In2Al2AsSb3 (Pm)

In2Al2AsSb3 was modelled from Ga2Al2AsSb3 (Pm; itself made from GaSb by substitution) by replacing Ga by In.

Method
The geometry is from PBEsol (VASP, 450 eV cutoff) under symmetry constraints. Values from the machine-learned potential PET-OMAD-S and r2SCAN (VASP) follow a separate relaxation.

Computing times, on virtual CPUs of a shared server
Method | k-points | One run
PBEsol (VASP) | 4×6×3 | 1.8 min on 1 CPU
r2SCAN (VASP) | 4×6×3 | 2.1 min on 2 CPUs
PET-OMAD-S | n/a | under 1 s on 1 CPU
One run is the wall time to compute the 8-atom cell from scratch, at fixed geometry with those k-points, plus any analysis of its bands, orbitals and charges, which differs between methods.

The hardness isn't simulated, but is estimated as 0.151 times the shear modulus, by Teter's empirical rule. In tests on known covalent crystals, that was typically within 20% of the measured hardness, and at times 50% off. It leaves out the hardening of real samples by alloying, dopants and other defects.

Structure
The crystal is monoclinic (Pm). Its primitive cell in POSCAR format:
In2Al2AsSb3
1.0
7.2437 0 -0.0038
0 4.3831 0
-0.004 0 7.5915
Al In As Sb
2 2 1 3
Direct
0.0102 0 0.6493
0.0079 0.5 0.1802
0.5028 0.5 0.836
0.475 0 0.3345
0.1089 0 0.3303
0.1153 0.5 0.8334
0.6424 0 0.6613
0.638 0.5 0.1751

Stability
At 0 K, PBEsol finds no imaginary vibration at the zone centre.

Properties
Property | PBEsol | PET-OMAD-S | r2SCAN
Band gap (eV) | 0.00 | n/a | 0.24
Formation energy (eV/atom) | −0.098 | −0.111 | n/a
Volume per atom (Å³) | 30.13 | 29.99 | 30.43
Bulk modulus (GPa) | 49 | 49 | n/a
Vickers hardness estimate (GPa) | 3.6 | 3.3 | n/a
Shear modulus (GPa) | 24 | 22 | n/a
Debye temperature from elasticity (K) | 232 | 225 | n/a

It has no band gap in PBEsol.